Relaxed structures: FeSi

The crystal structure of FeSi was changed from CsCl type to P213 or wurtzite. The composition was held, and the atoms and the lattice relaxed within each structure's symmetry.

FeSi (Pm-3m), relaxed in MS-B86bl (VASP):
{"group": "Pm-3m", "cell": {"a": 2.736}, "sites": [["Fe", "1a", 0, 0, 0], ["Si", "1b", 0.5, 0.5, 0.5]]}

FeSi (P213), relaxed in MS-B86bl (VASP):
{"group": "P2_13", "cell": {"a": 4.415}, "sites": [["Fe", "4a", 0.1121, 0.1121, 0.1121], ["Si", "4a", 0.0914, 0.5914, 0.9086]]}

FeSi (P63/mmc), spin-polarized, unstable to distortion according to a learned potential, relaxed in r2SCAN (VASP):
{"group": "P6_3/mmc", "cell": {"a": 4.019, "c": 4.537}, "sites": [["Fe", "2d", "1/3", "2/3", 0.75], ["Si", "2c", "1/3", "2/3", 0.25]]}
